Crystal record: Sn3Si3C8 (R3m)

Sn3Si3C8 was modelled from Ge3Si3C8 (R3m; itself made from C by substitution) by replacing Ge by Sn.

VASP relaxed the cell in r2SCAN, with PBE PAW potentials (C, Si, Sn_d), a 520 eV cutoff, Gaussian smearing of 0.1 eV. A copy was also relaxed with the machine-learned potential MACE-MPA-0.

Computing times, on virtual CPUs of a shared Intel Xeon server
Method | k-points | One run
r2SCAN (VASP) | 11×11×11 | 3.6 min on 8 CPUs
HSE06 (VASP) | 6×6×6 | 1.7 h on 16 CPUs
MACE-MPA-0 | n/a | under 1 s on 1 CPU
One run is the wall time to compute the 14-atom cell from scratch, at fixed geometry with those k-points, plus any analysis of its bands, orbitals and charges, which differs between methods.

A machine-learned potential finds that this structure, once disturbed, distorts and gains at least 126 meV per atom. The formation energy's elemental references include diamond-cubic C. The density of states is a broadened average over interpolated bands, and can be 20% or more from the value at the Fermi level itself. A review of the runs doubts the density of states from r2SCAN (VASP), as the average over energy may be far from the value at the Fermi level itself, and can even change the other way.

Trigonal, R3m (No. 160, hexagonal axes), with a = 3.256 Å, c = 55.905 Å
C 3a (0, 0, 0.6699), 3a (0, 0, 0.3918), 3a (0, 0, 0.1125), 3a (0, 0, 0.8225), 3a (0, 0, 0.5450), 3a (0, 0, 0.5733), 3a (0, 0, 0.2844), 3a (0, 0, 0.9598)
Si 3a (0, 0, 0.9931), 3a (0, 0, 0.1455), 3a (0, 0, 0.2511)
Sn 3a (0, 0, 0.7093), 3a (0, 0, 0.4300), 3a (0, 0, 0.8618)

Method | Formation energy (eV/atom) | Volume per atom (Å³) | Bulk modulus (GPa) | Density of states within 0.4 eV of E_F (states/eV per atom)
r2SCAN | 0.666 | 12.22 | n/a | 0.03
MACE-MPA-0 | 0.650 | 12.28 | 172 | n/a

It has no band gap in r2SCAN, and the states at the Fermi level are mainly C p and C s.

At 0 K, MACE-MPA-0 finds it unstable, with imaginary vibration in a supercell of 56 atoms (down to 337i cm⁻¹). In r2SCAN it is unstable against its elements.